Relaxed structures from a DFT study of Ge on Al's site in AlSb (F-43m)

They can include metastable forms and reference structures, such as a clean host or a free molecule. Learned potentials proposed many of the starting structures, and made any amorphous part.

A periodic cell (Al26GeSb27, charge +1), relaxed in r2SCAN+rVV10:
54
Lattice="9.2372 0 -9.2372 0 9.2372 -9.2372 9.2372 9.2372 0" pbc="T T T"
Sb 10.801 10.796 -16.907
Sb 13.865 13.867 -16.925
Sb 16.938 16.932 -16.937
Sb 13.859 10.792 -13.852
Sb 16.926 13.866 -13.862
Sb 13.857 16.935 -13.856
Sb 10.777 7.7 -13.837
Sb 7.699 10.773 -13.846
Sb 10.787 13.865 -13.848
Al 6.16 6.165 -12.313
Al 9.236 9.238 -12.304
Al 12.31 12.313 -12.306
Sb 10.77 4.63 -10.771
Sb 7.696 7.701 -10.776
Sb 13.838 7.697 -10.776
Sb 4.626 10.774 -10.771
Sb 10.775 10.778 -10.774
Sb 16.914 10.79 -10.801
Sb 7.695 13.837 -10.778
Sb 13.847 13.868 -10.784
Sb 10.773 16.932 -10.775
Ge 9.241 0.026 -9.234
Al 6.144 3.091 -9.214
Al 3.086 6.153 -9.201
Al 9.236 6.172 -9.236
Al 6.168 9.238 -9.235
Al 12.306 9.237 -9.236
Al 9.239 12.309 -9.234
Sb 7.701 4.628 -7.705
Sb 4.635 7.7 -7.695
Sb 10.777 7.699 -7.697
Sb 7.7 10.777 -7.698
Sb 13.847 10.773 -7.702
Sb 10.78 13.842 -7.694
Al 6.153 0.022 -6.152
Al 3.085 3.073 -6.153
Al 6.155 6.144 -6.156
Al 12.315 6.166 -6.159
Al 9.238 9.235 -6.167
Al 6.167 12.313 -6.165
Al 9.207 3.094 -6.142
Al 0.034 6.152 -6.149
Al 3.096 9.2 -6.138
Sb 4.618 4.614 -4.619
Sb 7.699 7.694 -4.635
Sb 10.775 10.772 -4.628
Al 3.086 0.022 -3.084
Al 0.028 3.091 -3.094
Al 6.151 3.073 -3.083
Al 3.081 6.145 -3.081
Al 9.205 6.146 -3.083
Al 6.144 9.194 -3.094
Al 3.092 3.095 -0.024
Al 6.154 6.15 -0.034

A periodic cell (Al26GeSb27, charge -1), relaxed in r2SCAN+rVV10:
54
Lattice="9.2372 0 -9.2372 0 9.2372 -9.2372 9.2372 9.2372 0" pbc="T T T"
Al 12.219 12.224 -18.382
Al 15.355 15.369 -18.419
Sb 10.527 10.576 -17.184
Sb 13.802 13.808 -16.932
Sb 16.873 16.904 -16.859
Al 12.203 9.357 -15.508
Al 9.333 12.229 -15.49
Al 9.256 6.171 -15.365
Al 15.387 12.335 -15.378
Al 12.342 15.389 -15.369
Al 6.169 9.28 -15.342
Sb 10.803 7.743 -13.859
Sb 13.811 10.783 -13.901
Sb 10.78 13.814 -13.903
Sb 7.735 10.829 -13.84
Sb 16.953 13.852 -13.829
Sb 13.887 16.942 -13.822
Al 9.296 15.379 -12.35
Al 6.192 6.163 -12.282
Al 12.332 6.203 -12.299
Al 3.131 9.278 -12.301
Al 9.249 9.253 -12.309
Al 15.383 9.324 -12.327
Al 12.337 12.337 -12.325
Al 6.189 12.351 -12.286
Sb 13.879 7.737 -10.753
Sb 10.796 10.798 -10.768
Sb 13.882 13.855 -10.756
Sb 10.848 16.913 -10.822
Sb 10.822 4.638 -10.75
Sb 7.726 7.715 -10.75
Sb 4.638 10.827 -10.739
Sb 16.962 10.811 -10.745
Sb 7.729 13.896 -10.748
Al 6.186 3.095 -9.19
Al 3.111 6.173 -9.214
Al 9.257 6.156 -9.216
Al 6.168 9.252 -9.224
Al 12.326 9.256 -9.216
Al 9.252 12.326 -9.223
Sb 4.617 7.745 -7.668
Sb 10.801 7.706 -7.677
Sb 7.71 10.796 -7.678
Sb 13.864 10.798 -7.667
Sb 10.79 13.876 -7.684
Sb 7.724 4.638 -7.649
Al 3.103 3.119 -6.132
Al 6.179 6.206 -6.139
Al 9.263 9.256 -6.149
Sb 4.647 4.66 -4.591
Sb 7.724 7.743 -4.593
Sb 10.808 10.798 -4.607
Al 0.044 3.093 -3.048
Ge 8.248 8.189 -0.979

A periodic cell (Al26GeSb27, charge -3), relaxed in r2SCAN+rVV10:
54
Lattice="9.2372 0 -9.2372 0 9.2372 -9.2372 9.2372 9.2372 0" pbc="T T T"
Al 15.425 15.427 -18.326
Sb 17.108 17.08 -17.1
Sb 13.771 13.755 -17.013
Sb 10.561 10.652 -16.896
Al 15.496 18.422 -15.497
Al 12.237 9.28 -15.365
Al 15.356 12.357 -15.375
Al 12.318 15.327 -15.424
Al 18.339 15.435 -15.418
Al 9.188 12.3 -15.341
Sb 13.956 16.869 -13.978
Sb 10.763 7.643 -13.843
Sb 7.662 10.773 -13.812
Sb 13.832 10.782 -13.83
Sb 16.974 13.784 -13.796
Sb 10.732 13.878 -13.836
Al 12.459 18.418 -12.435
Al 12.289 6.123 -12.266
Al 9.233 9.213 -12.316
Al 6.21 12.344 -12.272
Al 12.29 12.331 -12.308
Al 15.397 15.344 -12.324
Al 15.373 9.295 -12.223
Al 18.424 12.13 -12.173
Sb 10.882 16.967 -10.857
Sb 7.687 7.669 -10.765
Sb 4.659 10.769 -10.804
Sb 10.764 10.767 -10.762
Sb 10.737 4.581 -10.744
Sb 13.857 7.656 -10.743
Sb 7.712 13.926 -10.739
Sb 13.798 13.891 -10.748
Sb 16.9 10.686 -10.56
Al 9.195 6.101 -9.211
Al 3.074 6.216 -9.198
Al 6.18 9.247 -9.235
Al 12.311 9.211 -9.222
Al 2.914 12.072 -9.24
Al 9.245 12.348 -9.226
Al 15.278 12.294 -9.221
Sb 7.62 4.603 -7.663
Sb 10.746 7.663 -7.689
Sb 4.605 7.767 -7.66
Sb 7.698 10.81 -7.679
Sb 10.756 13.914 -7.676
Sb 13.795 10.773 -7.643
Al 9.241 9.243 -6.153
Al 12.274 12.334 -6.157
Al 6.127 6.187 -6.125
Sb 4.611 4.614 -4.59
Sb 7.659 7.762 -4.592
Sb 10.788 10.768 -4.601
Al 9.225 6.227 -3.068
Ge 1.261 1.074 -1.27

A periodic cell (Al26GeSb27, charge -2, atomic moments summing to 0.3 μB), relaxed in r2SCAN+rVV10:
54
Lattice="9.2372 0 -9.2372 0 9.2372 -9.2372 9.2372 9.2372 0" pbc="T T T"
Al 12.2 12.212 -18.392
Al 15.346 15.363 -18.397
Sb 10.526 10.55 -17.188
Sb 13.788 13.79 -16.932
Sb 16.869 16.924 -16.863
Al 12.223 9.373 -15.49
Al 9.325 12.215 -15.509
Al 9.232 6.178 -15.371
Al 6.151 9.262 -15.351
Al 15.37 12.318 -15.363
Al 12.335 15.383 -15.376
Sb 10.794 7.747 -13.873
Sb 7.719 10.831 -13.856
Sb 10.78 13.796 -13.918
Sb 13.866 10.732 -13.842
Sb 16.948 13.849 -13.834
Sb 13.883 16.941 -13.832
Al 9.32 15.371 -12.357
Al 6.183 6.162 -12.292
Al 12.315 6.212 -12.299
Al 3.129 9.259 -12.319
Al 9.24 9.258 -12.325
Al 12.347 12.32 -12.339
Al 6.184 12.356 -12.292
Al 15.477 9.276 -12.232
Sb 10.814 4.639 -10.762
Sb 7.716 7.722 -10.759
Sb 4.622 10.832 -10.755
Sb 10.784 10.808 -10.776
Sb 7.724 13.904 -10.751
Sb 13.879 13.853 -10.763
Sb 10.847 16.937 -10.829
Sb 13.866 7.724 -10.736
Sb 17.041 10.797 -10.666
Al 6.178 3.08 -9.202
Al 3.107 6.182 -9.243
Al 9.248 6.154 -9.224
Al 12.305 9.249 -9.227
Al 6.153 9.259 -9.232
Al 9.249 12.338 -9.225
Sb 7.711 4.636 -7.658
Sb 4.607 7.747 -7.677
Sb 10.789 7.706 -7.68
Sb 7.7 10.808 -7.686
Sb 13.849 10.797 -7.676
Sb 10.789 13.896 -7.688
Al 6.176 6.21 -6.153
Al 9.249 9.252 -6.16
Al 3.096 3.121 -6.139
Sb 4.637 4.672 -4.597
Sb 7.737 7.726 -4.604
Sb 10.803 10.798 -4.617
Al 0.036 3.079 -3.053
Ge 8.219 8.115 -1.009

A periodic cell (Al26GeSb27, atomic moments summing to 0.4 μB), relaxed in r2SCAN+rVV10:
54
Lattice="9.2372 0 -9.2372 0 9.2372 -9.2372 9.2372 9.2372 0" pbc="T T T"
Al 15.39 15.393 -18.466
Sb 10.784 10.802 -16.929
Sb 13.849 13.847 -16.937
Sb 16.882 16.926 -16.873
Al 9.234 6.155 -15.385
Al 12.316 15.389 -15.394
Sb 10.773 7.699 -13.851
Sb 13.855 10.77 -13.857
Sb 10.773 13.846 -13.862
Sb 16.936 13.851 -13.85
Sb 13.856 16.924 -13.855
Sb 7.692 10.779 -13.85
Al 6.161 6.154 -12.315
Al 9.236 9.24 -12.312
Al 6.165 12.324 -12.309
Al 12.319 12.314 -12.317
Al 9.245 15.394 -12.32
Sb 10.778 4.633 -10.777
Sb 7.696 7.699 -10.778
Sb 13.857 7.699 -10.77
Sb 4.625 10.779 -10.781
Sb 10.778 10.781 -10.777
Sb 16.921 10.821 -10.787
Sb 7.704 13.87 -10.769
Sb 13.862 13.851 -10.777
Sb 10.841 16.925 -10.828
Al 6.154 3.085 -9.22
Al 3.09 6.154 -9.241
Al 9.237 6.166 -9.236
Al 6.161 9.239 -9.237
Al 12.314 9.238 -9.235
Al 9.238 12.317 -9.235
Ge 9.229 18.44 -9.246
Sb 7.695 4.633 -7.695
Sb 4.622 7.697 -7.7
Sb 10.78 7.698 -7.694
Sb 7.697 10.78 -7.696
Sb 13.851 10.779 -7.693
Sb 10.772 13.869 -7.702
Al 9.218 3.077 -6.16
Al 6.155 6.16 -6.151
Al 3.074 9.223 -6.162
Al 9.239 9.238 -6.159
Al 6.157 12.314 -6.156
Al 12.31 12.321 -6.163
Al 6.136 0.004 -6.134
Sb 4.617 4.616 -4.618
Sb 7.703 7.699 -4.617
Sb 10.781 10.777 -4.621
Al 3.104 0.004 -3.1
Al 0.017 3.084 -3.08
Al 3.084 6.161 -3.08
Al 6.164 9.228 -3.073
Al 3.078 3.078 -0.018

A periodic cell (Al26GeSb27, charge -1), relaxed in r2SCAN+rVV10:
54
Lattice="9.2372 0 -9.2372 0 9.2372 -9.2372 9.2372 9.2372 0" pbc="T T T"
Al 15.38 15.411 -18.394
Sb 10.702 10.722 -17.013
Sb 13.823 13.809 -16.943
Sb 16.789 16.929 -16.744
Al 9.189 6.167 -15.355
Al 12.277 9.253 -15.437
Al 15.389 12.312 -15.379
Al 12.323 15.369 -15.385
Sb 10.768 7.713 -13.852
Sb 13.85 10.744 -13.861
Sb 10.763 13.807 -13.887
Sb 7.685 10.815 -13.832
Sb 16.951 13.818 -13.824
Sb 13.869 16.899 -13.843
Al 3.167 9.262 -12.373
Al 9.255 3.069 -12.281
Al 6.177 6.136 -12.3
Al 12.328 6.199 -12.298
Al 9.237 9.262 -12.31
Al 15.429 9.269 -12.28
Al 12.331 12.313 -12.322
Al 9.321 15.414 -12.324
Sb 10.978 16.927 -10.914
Sb 10.791 4.646 -10.772
Sb 7.705 7.709 -10.772
Sb 4.646 10.817 -10.787
Sb 10.779 10.8 -10.76
Sb 13.889 13.82 -10.764
Sb 13.878 7.722 -10.743
Sb 16.963 10.822 -10.741
Sb 7.729 13.95 -10.743
Al 3.128 6.165 -9.281
Ge 9.18 18.245 -9.296
Al 6.189 3.073 -9.216
Al 9.251 6.178 -9.224
Al 6.167 9.26 -9.24
Al 12.328 9.264 -9.213
Al 9.248 12.359 -9.224
Sb 7.702 4.648 -7.683
Sb 4.629 7.713 -7.703
Sb 10.796 7.711 -7.676
Sb 7.713 10.798 -7.692
Sb 13.856 10.814 -7.665
Sb 10.774 13.939 -7.702
Al 9.231 3.034 -6.203
Al 3.07 3.141 -6.165
Al 6.098 0.025 -6.072
Al 6.179 6.199 -6.14
Al 9.26 9.264 -6.142
Sb 4.629 4.659 -4.606
Sb 7.732 7.721 -4.589
Sb 10.81 10.812 -4.614
Al 6.194 3.153 -3.044
Al 3.037 3.034 -0.003

A periodic cell (Al63GeSb64, charge +1), relaxed in r2SCAN+rVV10:
128
Lattice="-12.3163 0 12.3163 0 12.3163 12.3163 -12.3163 12.3163 0" pbc="T T T"
Al -3.091 3.093 0.022
Al -9.23 9.233 0.034
Al -3.084 0.028 3.084
Al -0.025 3.097 3.093
Al -9.229 6.147 3.085
Al -3.087 6.155 3.083
Al -12.281 9.233 3.086
Al -6.153 9.225 3.087
Al -9.223 12.291 3.095
Sb -4.62 4.608 4.618
Sb -7.695 7.689 4.623
Sb -10.77 10.776 4.633
Sb -13.851 13.855 4.625
Al -6.159 0 6.157
Al -3.082 3.077 6.161
Al -6.159 6.146 6.158
Al -12.312 6.157 6.155
Al -0.005 6.156 6.16
Al -15.388 9.245 6.159
Al -9.23 9.227 6.165
Al -3.087 9.225 6.151
Al -12.313 12.317 6.168
Al -6.158 12.314 6.159
Al -9.238 15.399 6.167
Sb -7.699 4.609 7.697
Sb -10.779 7.695 7.699
Sb -4.622 7.687 7.694
Sb -13.854 10.781 7.704
Sb -7.698 10.776 7.699
Sb -16.935 13.852 7.698
Sb -10.775 13.857 7.703
Sb -13.857 16.928 7.698
Al -9.23 0.028 9.233
Al -12.293 3.096 9.224
Al -6.156 3.077 9.235
Al -3.087 6.146 9.232
Al -15.398 6.17 9.235
Al -9.233 6.157 9.23
Al -18.472 9.243 9.244
Al -12.317 9.237 9.238
Al -6.165 9.225 9.229
Al -0.033 9.229 9.229
Al -15.393 12.32 9.242
Al -9.239 12.313 9.237
Al -3.091 12.286 9.225
Al -12.319 15.392 9.241
Al -6.167 15.395 9.235
Al -9.241 18.474 9.241
Sb -10.777 4.63 10.777
Sb -13.857 7.701 10.777
Sb -7.701 7.693 10.777
Sb -16.928 10.777 10.781
Sb -10.781 10.777 10.775
Sb -4.633 10.773 10.771
Sb -20.006 13.856 10.784
Sb -13.858 13.858 10.784
Sb -7.703 13.855 10.773
Sb -16.938 16.929 10.78
Sb -10.776 16.929 10.777
Sb -13.859 19.998 10.774
Ge -12.313 0.012 12.316
Al -9.226 3.095 12.294
Al -12.317 6.169 12.316
Al -6.158 6.158 12.315
Al -15.394 9.236 12.32
Al -9.243 9.236 12.31
Al -3.085 9.232 12.283
Al -18.464 12.317 12.321
Al -12.318 12.316 12.315
Al -6.168 12.315 12.312
Al -15.397 15.395 12.321
Al -9.24 15.389 12.318
Al -12.315 18.465 12.317
Al -6.161 18.472 12.317
Sb -7.704 10.774 13.849
Sb -4.626 13.854 13.849
Sb -13.857 4.629 13.854
Sb -16.936 7.692 13.853
Sb -10.777 7.702 13.856
Sb -20 10.776 13.863
Sb -13.854 10.778 13.853
Sb -23.084 13.867 13.869
Sb -16.933 13.857 13.863
Sb -10.78 13.851 13.856
Sb -20.016 16.936 13.869
Sb -13.854 16.932 13.859
Sb -7.697 16.927 13.854
Sb -16.926 20.021 13.856
Sb -10.773 20 13.859
Sb -13.854 23.092 13.854
Al -9.235 6.171 15.397
Al -12.322 9.235 15.393
Al -6.16 9.242 15.388
Al -15.396 12.311 15.395
Al -9.24 12.313 15.392
Al -18.468 15.399 15.4
Al -12.316 15.39 15.395
Al -6.161 15.392 15.397
Al -15.39 18.476 15.393
Sb -13.857 7.691 16.932
Sb -16.936 10.775 16.935
Sb -10.781 10.774 16.928
Sb -20.016 13.869 16.936
Sb -13.86 13.855 16.931
Sb -7.7 13.85 16.932
Sb -23.08 16.939 16.934
Sb -16.934 16.946 16.937
Sb -10.777 16.928 16.935
Sb -20.01 20.024 16.939
Sb -13.854 20.023 16.928
Sb -16.929 23.089 16.927
Al -9.243 9.241 18.473
Al -12.319 12.315 18.464
Al -15.396 15.396 18.467
Al -9.235 15.391 18.472
Al -18.472 18.484 18.476
Sb -13.86 10.773 20
Sb -16.93 13.865 20.018
Sb -10.782 13.853 20.007
Sb -20.013 16.945 20.013
Sb -13.868 16.938 20.012
Sb -23.093 20.019 20.02
Sb -16.935 20.027 20.012
Sb -20.02 23.089 20.02
Sb -13.863 13.863 23.083
Sb -16.934 16.933 23.08
Sb -20.022 20.022 23.092
Sb -23.093 23.089 23.091

A periodic cell (Al63GeSb64, charge -1), relaxed in r2SCAN+rVV10:
128
Lattice="-12.3163 0 12.3163 0 12.3163 12.3163 -12.3163 12.3163 0" pbc="T T T"
Al -3.069 3.079 0.033
Al -9.228 9.237 0.022
Al -3.079 0.025 3.09
Al -6.157 3.091 3.083
Al -9.238 6.17 3.079
Al -12.296 9.238 3.088
Sb -4.617 4.633 4.62
Sb -7.699 7.712 4.617
Sb -10.758 10.804 4.594
Sb -13.835 13.885 4.598
Al -3.075 3.078 6.147
Al -9.251 9.253 6.146
Al -12.328 12.311 6.134
Al -9.235 3.091 6.16
Al -6.158 6.174 6.159
Sb -7.696 4.633 7.699
Sb -10.786 7.7 7.686
Sb -4.617 7.714 7.699
Sb -13.864 10.776 7.689
Sb -7.707 10.781 7.691
Sb -16.946 13.86 7.687
Sb -10.786 13.853 7.681
Sb -13.864 16.942 7.691
Al -9.229 0.025 9.241
Al -12.283 3.078 9.248
Al -6.169 3.078 9.243
Al -9.249 6.162 9.24
Al -3.077 6.168 9.239
Al -12.327 9.234 9.231
Al -6.161 9.255 9.239
Al -15.406 12.317 9.228
Al -9.247 12.322 9.229
Al -12.32 15.395 9.222
Al -6.16 15.39 9.229
Sb -10.745 4.604 10.797
Sb -13.857 7.688 10.778
Sb -7.704 7.707 10.769
Sb -16.944 10.776 10.771
Sb -10.786 10.778 10.77
Sb -4.616 10.787 10.777
Sb -20.034 13.885 10.799
Sb -13.865 13.862 10.767
Sb -7.707 13.859 10.773
Sb -16.942 16.942 10.769
Sb -10.782 16.936 10.765
Sb -13.857 20.026 10.775
Ge -0.999 11.306 11.321
Al -12.322 6.131 12.311
Al -6.2 6.13 12.313
Al -15.401 9.235 12.308
Al -9.249 9.235 12.315
Al -18.498 12.312 12.306
Al -12.324 12.322 12.31
Al -6.169 12.311 12.309
Al -15.411 15.395 12.313
Al -9.241 15.405 12.312
Al -12.33 18.47 12.303
Al -21.649 15.304 12.421
Al -15.42 21.539 12.353
Sb -23.306 13.65 13.643
Sb -16.947 7.701 13.85
Sb -10.784 7.685 13.849
Sb -13.863 10.78 13.849
Sb -16.951 13.853 13.848
Sb -20.047 16.905 13.844
Sb -16.979 19.977 13.848
Sb -10.787 20.005 13.848
Sb -13.835 4.604 13.888
Sb -20.038 10.805 13.875
Sb -7.709 10.776 13.855
Sb -10.782 13.864 13.851
Sb -4.635 13.854 13.858
Sb -13.868 16.936 13.851
Sb -7.701 16.943 13.857
Sb -13.874 23.075 13.904
Al -21.655 12.423 15.295
Al -24.528 15.304 15.301
Al -15.391 6.163 15.386
Al -12.316 9.236 15.384
Al -6.167 9.226 15.389
Al -18.487 9.255 15.383
Al -15.404 12.324 15.389
Al -9.239 12.326 15.394
Al -18.493 15.395 15.393
Al -12.321 15.406 15.393
Al -21.557 18.459 15.392
Al -15.414 18.472 15.39
Sb -13.862 7.709 16.931
Sb -16.942 10.782 16.928
Sb -10.775 10.777 16.925
Sb -20.052 13.847 16.898
Sb -13.859 13.861 16.928
Sb -7.697 13.864 16.937
Sb -23.106 16.906 16.903
Sb -16.939 16.925 16.931
Sb -10.777 16.944 16.933
Sb -20.02 20.008 16.93
Sb -13.863 20.01 16.923
Sb -16.939 23.087 16.923
Al -12.32 6.131 18.435
Al -18.514 12.321 18.436
Al -9.243 9.227 18.469
Al -15.393 9.256 18.473
Al -12.322 12.312 18.464
Al -21.557 15.395 18.456
Al -15.405 15.391 18.475
Al -18.48 18.465 18.469
Al -12.332 18.47 18.475
Al -15.402 21.546 18.47
Al -18.48 24.62 18.472
Sb -13.855 10.788 20.018
Sb -16.977 13.851 19.973
Sb -10.774 13.854 19.998
Sb -20.018 16.925 20.01
Sb -13.852 16.914 20.022
Sb -23.102 19.978 19.972
Sb -16.936 19.998 20.013
Sb -20.025 23.085 20.018
Al -15.413 12.363 21.536
Al -21.559 18.472 21.536
Al -24.595 21.542 21.533
Al -15.393 18.46 21.557
Al -18.477 21.543 21.551
Sb -13.862 13.891 23.088
Sb -16.928 16.915 23.098
Sb -20.025 20.007 23.089
Sb -23.046 23.078 23.082
Al -18.474 18.469 24.621

A periodic cell (Al63GeSb64, atomic moments summing to 0.4 μB), relaxed in r2SCAN+rVV10:
128
Lattice="-12.3163 0 12.3163 0 12.3163 12.3163 -12.3163 12.3163 0" pbc="T T T"
Al -3.083 3.081 0.012
Al -3.099 0.004 3.096
Al -6.161 3.091 3.081
Al -0.015 3.078 3.077
Al -9.238 6.174 3.079
Al -12.318 9.227 3.095
Al -9.24 12.302 3.077
Sb -4.621 4.634 4.619
Sb -7.698 7.714 4.619
Sb -10.785 10.78 4.622
Sb -13.864 13.859 4.622
Al -6.158 0.004 6.158
Al -9.236 3.092 6.157
Al -3.083 3.091 6.159
Al -12.317 6.156 6.166
Al -6.158 6.175 6.159
Al -9.239 9.247 6.161
Al -12.325 12.318 6.16
Al -6.158 12.315 6.159
Al -9.241 15.383 6.152
Sb -7.696 4.634 7.697
Sb -10.779 7.707 7.697
Sb -4.616 7.713 7.702
Sb -13.864 10.776 7.696
Sb -7.698 10.782 7.702
Sb -16.937 13.866 7.697
Sb -10.784 13.855 7.699
Sb -13.857 16.942 7.701
Al -9.219 0.005 9.219
Al -12.304 3.081 9.235
Al -6.157 3.091 9.235
Al -9.237 6.17 9.236
Al -3.078 6.169 9.239
Al -12.32 9.242 9.238
Al -6.159 9.245 9.243
Al -15.397 12.323 9.235
Al -9.24 12.32 9.24
Al -3.076 12.304 9.241
Al -12.316 15.401 9.239
Al -6.154 15.382 9.239
Al -9.232 18.466 9.232
Sb -10.775 4.627 10.773
Sb -13.858 7.698 10.774
Sb -7.696 7.703 10.78
Sb -16.934 10.776 10.769
Sb -10.78 10.781 10.779
Sb -4.619 10.779 10.786
Sb -20.008 13.857 10.77
Sb -13.856 13.861 10.777
Sb -7.701 13.856 10.784
Sb -16.931 16.942 10.777
Sb -10.777 16.942 10.779
Sb -13.854 20.024 10.78
Al -9.238 3.079 12.301
Al -18.467 6.156 12.315
Al -12.318 6.161 12.315
Al -6.165 6.154 12.318
Al -21.536 9.228 12.315
Al -15.394 9.241 12.314
Al -9.239 9.241 12.318
Al -3.092 9.229 12.319
Al -18.47 12.317 12.309
Al -12.315 12.324 12.319
Al -6.161 12.317 12.323
Al -15.393 15.401 12.317
Al -9.237 15.403 12.319
Al -12.315 18.484 12.318
Ge -12.32 24.612 12.314
Sb -20.01 10.78 13.849
Sb -13.86 4.626 13.857
Sb -16.936 7.706 13.854
Sb -10.776 7.697 13.856
Sb -13.853 10.78 13.855
Sb -7.698 10.775 13.862
Sb -23.069 13.881 13.879
Sb -16.931 13.854 13.851
Sb -10.773 13.862 13.86
Sb -4.624 13.86 13.863
Sb -20.017 16.922 13.85
Sb -13.851 16.94 13.856
Sb -7.701 16.947 13.858
Sb -16.94 20.003 13.86
Sb -10.777 20.028 13.854
Sb -13.903 23.054 13.906
Al -9.242 6.146 15.39
Al -15.397 6.17 15.396
Al -18.471 9.247 15.394
Al -12.314 9.239 15.395
Al -15.392 12.319 15.395
Al -9.234 12.322 15.4
Al -18.48 15.382 15.392
Al -12.313 15.402 15.398
Al -15.399 18.466 15.4
Al -18.48 21.543 15.398
Sb -13.853 7.702 16.938
Sb -16.93 10.781 16.936
Sb -10.771 10.775 16.935
Sb -20.019 13.841 16.93
Sb -13.849 13.855 16.934
Sb -7.696 13.867 16.938
Sb -23.098 16.923 16.93
Sb -16.934 16.914 16.932
Sb -10.775 16.947 16.933
Sb -20.013 19.994 16.934
Sb -13.86 20.003 16.942
Sb -16.945 23.082 16.944
Al -12.314 6.153 18.468
Al -15.39 9.245 18.476
Al -12.309 12.317 18.473
Al -15.393 15.383 18.479
Al -18.474 18.453 18.473
Al -21.55 21.543 18.468
Al -15.4 21.543 18.479
Sb -13.847 10.779 20.015
Sb -16.93 13.841 20.019
Sb -10.769 13.86 20.009
Sb -20.015 16.915 20.013
Sb -13.853 16.925 20.014
Sb -23.089 20.003 20.008
Sb -16.936 19.993 20.012
Sb -20.005 23.082 20.004
Al -12.313 9.228 21.542
Al -18.468 21.543 21.549
Al -15.391 18.463 21.556
Sb -23.042 23.054 23.046
Sb -13.881 13.886 23.067
Sb -16.935 16.926 23.094
Sb -20.006 20.003 23.086

A periodic cell (Al26GeSb27, charge -1), relaxed in r2SCAN+rVV10:
54
Lattice="9.2372 0 -9.2372 0 9.2372 -9.2372 9.2372 9.2372 0" pbc="T T T"
Al 15.395 15.406 -18.414
Sb 10.748 10.778 -16.984
Sb 13.84 13.821 -16.948
Sb 16.818 16.931 -16.788
Al 15.393 12.309 -15.387
Al 12.319 15.365 -15.395
Al 18.432 15.401 -15.375
Sb 10.775 7.705 -13.867
Sb 13.86 10.743 -13.861
Sb 7.684 10.791 -13.852
Sb 10.76 13.811 -13.887
Sb 13.86 16.903 -13.859
Sb 16.951 13.825 -13.838
Al 12.33 6.187 -12.312
Al 9.234 9.243 -12.324
Al 15.435 9.264 -12.28
Al 12.327 12.306 -12.331
Al 6.188 12.355 -12.299
Al 9.304 15.402 -12.326
Al 15.399 15.371 -12.318
Sb 10.951 16.916 -10.909
Sb 10.791 4.641 -10.783
Sb 7.696 7.695 -10.786
Sb 13.881 7.708 -10.757
Sb 4.637 10.798 -10.796
Sb 10.778 10.781 -10.778
Sb 16.964 10.829 -10.751
Sb 13.881 13.819 -10.772
Sb 7.72 13.917 -10.76
Al 12.348 15.39 -9.285
Ge 9.229 18.304 -9.275
Al 6.178 3.067 -9.226
Al 9.241 6.165 -9.236
Al 6.162 9.245 -9.247
Al 12.324 9.245 -9.229
Al 9.244 12.335 -9.238
Sb 7.694 4.637 -7.691
Sb 4.621 7.699 -7.712
Sb 10.787 7.696 -7.689
Sb 7.707 10.783 -7.7
Sb 13.85 10.795 -7.681
Sb 10.768 13.912 -7.711
Al 9.228 3.042 -6.197
Al 3.063 3.114 -6.174
Al 3.056 9.249 -6.197
Al 9.25 9.245 -6.151
Al 6.106 0.003 -6.106
Al 6.167 6.182 -6.149
Sb 4.623 4.634 -4.617
Sb 7.72 7.707 -4.596
Sb 10.795 10.796 -4.621
Al 3.147 0.01 -3.137
Al 0.013 3.07 -3.056
Al 3.06 3.056 -0.015
